Relaxed structures: ScInN2

In ScInN2, every Sc atom was replaced by Al, Ga or Y. Each began in the structure of ScInN2, and the atoms and the lattice relaxed within its symmetry.

ScInN2 (Cm), relaxed in PBEsol (VASP):
{"group": "Cm", "cell": {"a": 16.66, "b": 3.243, "c": 5.602, "beta": 109.45}, "sites": [["In", "2a", 0.0001, 0.5, 0.5009], ["In", "2a", 0.0027, 0, 0.0039], ["In", "2a", 0.3296, 0.5, 0.1619], ["N", "2a", 0.0878, 0, 0.4223], ["N", "2a", 0.0893, 0.5, 0.9204], ["N", "2a", 0.2458, 0, 0.2532], ["N", "2a", 0.248, 0.5, 0.7366], ["N", "2a", 0.4141, 0.5, 0.588], ["N", "2a", 0.4159, 0, 0.0823], ["Sc", "2a", 0.1663, 0, 0.8308], ["Sc", "2a", 0.167, 0.5, 0.3345], ["Sc", "2a", 0.3333, 0, 0.6652]]}

AlInN2 (Cm), relaxed in PBEsol (VASP):
{"group": "Cm", "cell": {"a": 16.118, "b": 3.072, "c": 5.38, "beta": 109.3}, "sites": [["Al", "2a", 0.1672, 0, 0.8213], ["Al", "2a", 0.1709, 0.5, 0.3411], ["Al", "2a", 0.3286, 0, 0.662], ["In", "2a", 0.0045, 0, 0.0012], ["In", "2a", 0.327, 0.5, 0.1607], ["In", "2a", 0.4999, 0, 0.5004], ["N", "2a", 0.0948, 0, 0.4299], ["N", "2a", 0.0998, 0.5, 0.9263], ["N", "2a", 0.2433, 0, 0.2735], ["N", "2a", 0.2455, 0.5, 0.7337], ["N", "2a", 0.4066, 0.5, 0.59], ["N", "2a", 0.4119, 0, 0.0599]]}

GaInN2 (Cm), unstable to distortion according to a learned potential, relaxed in PBEsol (VASP):
{"group": "Cm", "cell": {"a": 16.385, "b": 3.136, "c": 5.516, "beta": 109.38}, "sites": [["Ga", "2a", 0.164, 0, 0.7982], ["Ga", "2a", 0.1721, 0.5, 0.3334], ["Ga", "2a", 0.3335, 0, 0.6684], ["In", "2a", 0.0036, 0, 0.9981], ["In", "2a", 0.3264, 0.5, 0.1601], ["In", "2a", 0.4996, 0, 0.4967], ["N", "2a", 0.0874, 0, 0.4185], ["N", "2a", 0.0979, 0.5, 0.9321], ["N", "2a", 0.2411, 0.5, 0.7499], ["N", "2a", 0.2514, 0, 0.3086], ["N", "2a", 0.4093, 0, 0.0513], ["N", "2a", 0.4135, 0.5, 0.5846]]}

GaInN2 (Cm), held on the lattice of ScInN2, relaxed in PBEsol (VASP):
{"group": "Cm", "cell": {"a": 16.66, "b": 3.243, "c": 5.602, "beta": 109.45}, "sites": [["Ga", "2a", 0.1622, 0, 0.7844], ["Ga", "2a", 0.1798, 0.5, 0.3376], ["Ga", "2a", 0.344, 0, 0.657], ["In", "2a", 0.0011, 0.5, 0.5013], ["In", "2a", 0.0075, 0, 0.009], ["In", "2a", 0.3263, 0.5, 0.1396], ["N", "2a", 0.0791, 0, 0.4296], ["N", "2a", 0.0967, 0.5, 0.961], ["N", "2a", 0.2294, 0.5, 0.7465], ["N", "2a", 0.2552, 0, 0.3215], ["N", "2a", 0.4047, 0, 0.033], ["N", "2a", 0.4139, 0.5, 0.5796]]}
